Relaxed structures from a DFT study of Zr on In's site in InN (P63mc)

They can include metastable forms and reference structures, such as a clean host or a free molecule. Learned potentials proposed many of the starting structures, and made any amorphous part.

A periodic cell (In35N36Zr, charge +1), relaxed in r2SCAN:
72
Lattice="10.6423 0 0 5.3212 9.2165 0 0 0 11.4437" pbc="T T T"
N 10.642 2.046 2.063
N 3.548 2.048 2.156
N 7.098 2.049 2.156
N 5.324 5.12 2.157
N 8.873 5.12 2.154
N 12.418 5.117 2.154
N 7.098 8.194 2.154
N 10.646 8.192 2.16
N 14.194 8.192 2.156
In 1.786 1.018 2.852
In 5.323 1.023 2.853
In 8.856 1.016 2.855
In 3.553 4.098 2.853
In 7.095 4.099 2.852
In 10.645 4.108 2.853
In 5.325 7.165 2.853
In 8.873 7.169 2.854
In 12.417 7.167 2.852
N 1.773 1.031 5.012
N 5.328 1.029 5.021
N 8.882 1.03 5.015
N 3.555 4.1 5.02
N 7.105 4.099 5.02
N 10.65 4.09 5.013
N 5.331 7.173 5.02
N 8.876 7.172 5.021
N 12.425 7.17 5.02
In 3.554 2.053 5.705
In 7.102 2.054 5.707
In 10.65 2.05 5.724
In 5.33 5.124 5.706
In 8.877 5.124 5.707
In 12.425 5.123 5.706
In 7.103 8.197 5.708
In 10.651 8.197 5.705
In 14.198 8.194 5.706
N 3.547 2.044 7.881
N 7.096 2.044 7.884
N 10.643 2.041 7.903
N 5.324 5.116 7.877
N 8.874 5.116 7.884
N 12.416 5.115 7.882
N 7.097 8.191 7.884
N 10.645 8.189 7.875
N 14.191 8.188 7.882
In 1.785 1.016 8.556
In 5.321 1.018 8.559
In 8.858 1.012 8.553
In 3.552 4.095 8.564
In 7.095 4.095 8.565
In 10.645 4.1 8.553
In 5.323 7.161 8.564
In 8.875 7.167 8.559
In 12.414 7.165 8.56
N 5.329 1.025 10.735
N 3.559 4.1 10.735
N 7.108 4.1 10.736
N 5.333 7.175 10.736
N 8.885 7.175 10.731
N 12.421 7.17 10.736
N 8.914 1.05 10.767
N 1.736 1.062 10.768
N 10.658 4.042 10.764
Zr 10.642 2.048 11.414
In 3.574 2.063 11.436
In 7.083 2.063 11.437
In 5.333 5.125 11.433
In 8.864 5.139 11.435
In 12.443 5.133 11.435
In 7.111 8.175 11.435
In 10.653 8.198 11.439
In 14.196 8.172 11.436

A periodic cell (In69N70Zr, charge +1), relaxed in r2SCAN:
140
Lattice="10.6423 6.1444 -5.7219 3.5474 12.2887 5.7219 12.4161 -3.0722 5.7219" pbc="T T T"
N 10.643 8.192 -3.664
N 8.872 5.124 -3.569
N 12.414 5.125 -3.57
In 7.095 4.096 -2.874
In 10.643 4.093 -2.872
In 8.86 7.163 -2.87
In 12.427 7.163 -2.871
N 1.72 1.055 -0.679
N 7.096 4.097 -0.705
N 10.644 4.096 -0.704
N 14.192 4.098 -0.702
N 17.743 4.095 -0.704
N 8.877 7.172 -0.712
N 12.412 7.173 -0.713
N 15.963 7.17 -0.704
N 10.645 10.233 -0.712
N 14.192 10.241 -0.705
N 12.418 13.31 -0.703
In 7.094 2.049 -0.015
In 10.641 2.049 -0.011
In 14.19 2.049 -0.013
In 3.565 2.054 -0.013
In 5.324 5.121 -0.014
In 8.87 5.121 -0.013
In 12.417 5.122 -0.015
In 15.965 5.124 -0.013
In 19.495 5.128 -0.013
In 7.097 8.192 -0.015
In 10.645 8.193 -0.003
In 14.19 8.195 -0.012
In 17.735 8.195 -0.012
In 8.871 11.263 -0.015
In 12.419 11.263 -0.011
In 15.965 11.265 -0.01
In 14.191 14.332 -0.011
N 5.319 -1.024 2.159
N 3.543 2.048 2.152
N 7.093 2.048 2.156
N 17.739 2.049 2.157
N 10.642 2.051 2.165
N 14.189 2.051 2.164
N 1.772 5.117 2.152
N 5.32 5.12 2.155
N 8.868 5.122 2.156
N 12.416 5.125 2.155
N 15.967 5.122 2.157
N 19.517 5.12 2.153
N 7.096 8.19 2.155
N 10.642 8.192 2.162
N 14.189 8.193 2.158
N 17.738 8.192 2.159
N 21.288 8.189 2.153
N 8.873 11.262 2.154
N 12.416 11.263 2.159
N 15.963 11.265 2.162
N 19.511 11.262 2.161
N 10.646 14.339 2.158
N 14.19 14.337 2.16
N 17.735 14.338 2.161
In 5.322 1.024 2.849
In 8.865 1.026 2.845
In 12.415 1.035 2.83
In 15.966 1.025 2.844
In 3.55 4.098 2.849
In 7.094 4.097 2.847
In 10.642 4.103 2.845
In 14.19 4.104 2.843
In 17.737 4.096 2.848
In 5.321 7.168 2.847
In 15.963 7.17 2.849
In 19.509 7.17 2.849
In 7.101 10.237 2.844
In 8.875 13.309 2.843
In 12.418 13.311 2.85
In 17.737 16.384 2.85
In 8.868 7.168 2.853
In 12.417 7.17 2.853
In 23.06 7.179 2.852
In 10.645 10.24 2.852
In 14.19 10.24 2.853
In 17.736 10.24 2.852
In 21.285 10.241 2.85
In 15.963 13.312 2.853
In 19.508 13.312 2.85
N 10.696 -2.018 5.043
N 8.871 1.024 5.016
N 12.417 0.961 5.042
N 15.961 1.022 5.015
N 7.096 4.096 5.017
N 10.646 4.094 5.017
N 14.185 4.092 5.015
N 17.739 4.095 5.016
N 5.322 7.168 5.017
N 8.868 7.167 5.022
N 12.417 7.167 5.023
N 15.963 7.166 5.022
N 19.513 7.168 5.018
N 3.549 10.242 5.016
N 7.096 10.244 5.015
N 10.643 10.239 5.023
N 14.192 10.24 5.027
N 17.737 10.24 5.027
N 21.288 10.241 5.021
N 8.864 13.309 5.014
N 12.415 13.312 5.022
N 15.963 13.311 5.027
N 19.511 13.312 5.023
N 23.061 13.317 5.018
Zr 12.416 -1.025 5.692
In 10.629 2.06 5.709
In 14.204 2.06 5.71
In 8.867 5.12 5.712
In 12.415 5.122 5.713
In 15.964 5.117 5.707
In 7.094 8.19 5.712
In 10.641 8.191 5.712
In 14.19 8.191 5.711
In 17.738 8.19 5.71
In 5.326 11.245 5.709
In 8.871 11.262 5.712
In 12.416 11.264 5.711
In 15.964 11.265 5.715
In 19.513 11.264 5.709
In 23.063 11.264 5.71
In 21.284 14.336 5.71
In 24.832 14.318 5.71
N 12.416 5.118 7.882
N 15.962 5.118 7.877
N 10.64 8.191 7.883
N 14.188 8.191 7.888
N 17.739 8.191 7.887
N 12.415 11.263 7.888
N 15.964 11.265 7.901
N 19.513 11.263 7.886
In 14.19 4.096 8.572
In 12.411 7.166 8.569
In 15.964 7.163 8.566
In 10.638 10.237 8.568
In 14.181 10.235 8.552
In 17.747 10.235 8.552

A periodic cell (In35N36Zr, charge +1), relaxed in HSE06:
72
Lattice="10.6423 0 0 5.3212 9.2165 0 0 0 11.4437" pbc="T T T"
N 10.643 2.047 2.053
N 3.548 2.047 2.155
N 7.099 2.047 2.155
N 5.324 5.119 2.153
N 8.873 5.118 2.154
N 12.418 5.116 2.155
N 7.098 8.193 2.152
N 10.645 8.191 2.159
N 14.194 8.192 2.154
In 1.786 1.017 2.849
In 5.323 1.022 2.853
In 8.859 1.016 2.853
In 3.553 4.097 2.853
In 7.095 4.097 2.853
In 10.644 4.106 2.853
In 5.324 7.164 2.851
In 8.873 7.168 2.854
In 12.417 7.167 2.853
N 1.775 1.031 5.011
N 5.329 1.028 5.02
N 8.882 1.03 5.014
N 3.555 4.099 5.02
N 7.105 4.1 5.02
N 10.651 4.092 5.014
N 5.331 7.173 5.018
N 8.877 7.171 5.021
N 12.426 7.171 5.02
In 3.556 2.054 5.706
In 7.102 2.054 5.707
In 10.65 2.051 5.718
In 5.33 5.124 5.707
In 8.876 5.124 5.709
In 12.426 5.124 5.707
In 7.103 8.195 5.707
In 10.652 8.197 5.707
In 14.199 8.193 5.706
N 3.547 2.044 7.882
N 7.098 2.044 7.884
N 10.643 2.044 7.901
N 5.324 5.118 7.878
N 8.875 5.116 7.886
N 12.416 5.116 7.884
N 7.099 8.194 7.883
N 10.645 8.19 7.878
N 14.192 8.19 7.882
In 1.784 1.018 8.556
In 5.322 1.019 8.562
In 8.86 1.014 8.553
In 3.552 4.095 8.564
In 7.095 4.095 8.565
In 10.646 4.101 8.557
In 5.324 7.164 8.564
In 8.874 7.168 8.562
In 12.415 7.167 8.562
N 5.327 1.027 10.739
N 3.555 4.099 10.737
N 7.109 4.098 10.738
N 5.331 7.177 10.737
N 8.88 7.173 10.736
N 12.423 7.169 10.739
N 1.723 1.069 10.769
N 8.929 1.059 10.769
N 10.656 4.025 10.77
Zr 10.644 2.045 11.417
In 3.567 2.061 11.435
In 7.088 2.058 11.435
In 5.331 5.125 11.429
In 8.867 5.135 11.435
In 12.437 5.13 11.435
In 7.107 8.181 11.433
In 10.652 8.197 11.438
In 14.196 8.179 11.434

A periodic cell (In35N36Zr, net moment 1 μB), relaxed in HSE06:
72
Lattice="10.6423 0 0 5.3212 9.2165 0 0 0 11.4437" pbc="T T T"
In 10.656 8.197 0.002
N 10.649 2.047 2.063
N 3.556 2.05 2.159
N 7.104 2.05 2.157
N 5.331 5.121 2.16
N 8.878 5.121 2.156
N 12.425 5.119 2.158
N 7.104 8.193 2.156
N 10.652 8.194 2.166
N 14.2 8.192 2.158
In 1.796 1.016 2.852
In 5.329 1.023 2.858
In 8.86 1.015 2.855
In 3.559 4.098 2.857
In 7.101 4.098 2.856
In 10.65 4.112 2.853
In 5.33 7.165 2.856
In 8.879 7.169 2.859
In 12.423 7.167 2.858
N 1.778 1.03 5.012
N 5.332 1.028 5.025
N 8.886 1.029 5.015
N 3.558 4.098 5.025
N 7.109 4.098 5.024
N 10.654 4.088 5.013
N 5.333 7.173 5.024
N 8.879 7.17 5.026
N 12.429 7.169 5.025
In 10.654 2.05 5.723
In 3.559 2.052 5.709
In 7.107 2.053 5.711
In 5.335 5.123 5.709
In 8.881 5.122 5.711
In 12.428 5.121 5.711
In 7.106 8.196 5.711
In 10.656 8.195 5.709
In 14.203 8.193 5.711
N 3.554 2.046 7.886
N 7.105 2.047 7.887
N 10.65 2.045 7.902
N 5.331 5.121 7.88
N 8.882 5.118 7.888
N 12.422 5.118 7.888
N 7.106 8.196 7.888
N 10.652 8.193 7.88
N 14.198 8.193 7.888
In 1.79 1.02 8.559
In 5.329 1.02 8.563
In 8.868 1.017 8.556
In 3.56 4.097 8.567
In 7.101 4.098 8.568
In 10.651 4.101 8.558
In 5.33 7.164 8.568
In 8.882 7.169 8.563
In 12.42 7.168 8.564
N 5.332 1.025 10.739
N 3.561 4.1 10.738
N 7.11 4.099 10.739
N 5.335 7.175 10.739
N 8.887 7.174 10.737
N 12.425 7.171 10.74
N 1.737 1.063 10.772
N 8.929 1.055 10.772
N 10.661 4.035 10.772
Zr 10.652 2.047 11.421
In 3.578 2.064 11.441
In 7.089 2.062 11.439
In 5.336 5.125 11.437
In 8.866 5.137 11.439
In 12.448 5.132 11.44
In 7.113 8.174 11.439
In 14.201 8.174 11.441

A periodic cell (In35N36Zr, charge +1), relaxed in DD-RSH-CAM:
72
Lattice="10.6423 0 0 5.3212 9.2165 0 0 0 11.4437" pbc="T T T"
N 10.643 2.047 2.048
N 3.548 2.047 2.155
N 7.099 2.047 2.155
N 5.324 5.119 2.154
N 8.872 5.117 2.154
N 12.418 5.115 2.155
N 7.098 8.192 2.152
N 10.645 8.191 2.16
N 14.194 8.192 2.154
In 1.785 1.017 2.848
In 5.323 1.022 2.853
In 8.859 1.016 2.851
In 3.553 4.096 2.852
In 7.095 4.097 2.853
In 10.644 4.106 2.851
In 5.324 7.164 2.85
In 8.873 7.168 2.853
In 12.417 7.167 2.852
N 1.775 1.031 5.011
N 5.33 1.028 5.021
N 8.883 1.03 5.013
N 3.556 4.1 5.02
N 7.105 4.1 5.021
N 10.651 4.092 5.014
N 5.331 7.173 5.018
N 8.877 7.171 5.022
N 12.426 7.171 5.02
In 3.556 2.054 5.705
In 7.102 2.054 5.707
In 10.65 2.051 5.718
In 5.33 5.125 5.707
In 8.876 5.124 5.709
In 12.426 5.124 5.707
In 7.103 8.195 5.706
In 10.652 8.197 5.707
In 14.2 8.194 5.706
N 3.546 2.044 7.882
N 7.098 2.044 7.884
N 10.643 2.043 7.9
N 5.324 5.118 7.879
N 8.875 5.116 7.887
N 12.415 5.116 7.884
N 7.099 8.194 7.884
N 10.645 8.19 7.879
N 14.191 8.19 7.882
In 1.784 1.018 8.557
In 5.322 1.019 8.562
In 8.86 1.015 8.554
In 3.552 4.095 8.564
In 7.095 4.095 8.565
In 10.646 4.1 8.558
In 5.324 7.164 8.564
In 8.874 7.168 8.562
In 12.415 7.167 8.562
N 5.327 1.027 10.739
N 3.556 4.099 10.737
N 7.109 4.098 10.739
N 5.332 7.177 10.737
N 8.88 7.172 10.737
N 12.424 7.169 10.739
N 1.717 1.072 10.771
N 8.935 1.062 10.771
N 10.656 4.019 10.771
Zr 10.644 2.046 11.418
In 3.566 2.061 11.434
In 7.089 2.058 11.434
In 5.331 5.125 11.429
In 8.868 5.133 11.434
In 12.437 5.128 11.434
In 7.107 8.183 11.432
In 10.652 8.197 11.438
In 14.196 8.18 11.434

A periodic cell (In35N36Zr, net moment 1 μB), relaxed in DD-RSH-CAM:
72
Lattice="10.6423 0 0 5.3212 9.2165 0 0 0 11.4437" pbc="T T T"
In 10.656 8.197 0.002
N 10.649 2.047 2.059
N 3.556 2.05 2.159
N 7.104 2.05 2.157
N 5.33 5.12 2.16
N 8.877 5.121 2.157
N 12.425 5.118 2.158
N 7.104 8.192 2.156
N 10.652 8.193 2.167
N 14.2 8.192 2.159
In 1.795 1.016 2.85
In 5.329 1.023 2.858
In 8.861 1.015 2.854
In 3.559 4.098 2.857
In 7.101 4.098 2.856
In 10.65 4.111 2.851
In 5.33 7.165 2.856
In 8.879 7.169 2.859
In 12.423 7.167 2.857
N 1.778 1.03 5.011
N 5.333 1.028 5.026
N 8.887 1.03 5.014
N 3.558 4.099 5.025
N 7.109 4.099 5.024
N 10.654 4.089 5.012
N 5.334 7.173 5.024
N 8.88 7.171 5.027
N 12.43 7.169 5.025
In 10.654 2.05 5.723
In 3.559 2.052 5.709
In 7.108 2.053 5.711
In 5.335 5.123 5.709
In 8.882 5.122 5.711
In 12.428 5.122 5.71
In 7.107 8.196 5.711
In 10.656 8.196 5.709
In 14.203 8.194 5.711
N 3.553 2.045 7.886
N 7.105 2.046 7.888
N 10.65 2.045 7.901
N 5.331 5.12 7.88
N 8.882 5.117 7.889
N 12.422 5.117 7.888
N 7.106 8.196 7.889
N 10.652 8.192 7.88
N 14.198 8.193 7.888
In 1.789 1.02 8.559
In 5.329 1.02 8.563
In 8.868 1.018 8.556
In 3.559 4.096 8.567
In 7.101 4.097 8.568
In 10.651 4.1 8.559
In 5.33 7.164 8.568
In 8.881 7.169 8.563
In 12.42 7.168 8.564
N 5.332 1.026 10.74
N 3.561 4.1 10.739
N 7.11 4.1 10.74
N 5.335 7.175 10.74
N 8.887 7.174 10.738
N 12.426 7.171 10.741
N 1.732 1.066 10.773
N 8.934 1.058 10.773
N 10.661 4.03 10.773
Zr 10.652 2.048 11.422
In 3.577 2.064 11.44
In 7.091 2.062 11.439
In 5.336 5.125 11.436
In 8.866 5.135 11.439
In 12.447 5.131 11.44
In 7.112 8.175 11.438
In 14.202 8.175 11.44
